Computed properties of Ru4Pt (Immm)

Ru4Pt was built from Ru4Ni (Immm; itself made from Ru by substitution) by replacing Ni by Pt.

How was it computed?
VASP relaxed the cell in r2SCAN, with PBE PAW potentials (Ru_pv, Pt), a 500 eV cutoff, Gaussian smearing of 0.1 eV. A copy was also relaxed with PBEsol (Quantum ESPRESSO) and the machine-learned potential PET-OMat-S.

Computing times, on virtual CPUs of a shared AMD EPYC server
Method | k-points | One run
r2SCAN (VASP) | 13×13×13 | not given
r2SCAN (GPAW) | 13×13×13 | 32 min on 8 CPUs
PBEsol (Quantum ESPRESSO) | 13×13×13 | not given
MS-B86bl (VASP) | 13×13×13 | not given
LAK (VASP) | 13×13×13 | not given
PET-OMat-S | n/a | under 1 s on 1 CPU
One run is the wall time to compute the 5-atom cell from scratch, at fixed geometry with those k-points, plus any analysis of its bands, orbitals and charges, which differs between methods.

The density of states is a broadened average over interpolated bands, and can be 20% or more from the value at the Fermi level itself.

Where are the atoms?
The crystal is orthorhombic (Immm). Its primitive cell in POSCAR format:
Ru4Pt
1.0
-2.6997 0 0
0 3.7926 0
1.3498 -1.8963 -6.8127
Pt Ru
1 4
Direct
0 0 0
0.3918 0.3918 0.7837
0.1982 0.1982 0.3965
0.8018 0.8018 0.6035
0.6082 0.6082 0.2163

What does the calculation predict?
Method | Formation energy (eV/atom) | Volume per atom (Å³) | Bulk modulus (GPa) | Density of states at E_F (states/eV per atom)
r2SCAN | 0.044 | 13.95 | n/a | 0.81
PBEsol | 0.044 | 13.66 | n/a | 0.85
PET-OMat-S | 0.053 | 14.16 | 279 | n/a

It has no band gap in r2SCAN, and the states at the Fermi level are mainly Ru d.

What is known of its stability?
At 0 K, PET-OMat-S finds no imaginary vibration in a supercell of 40 atoms. In r2SCAN it is unstable against its elements.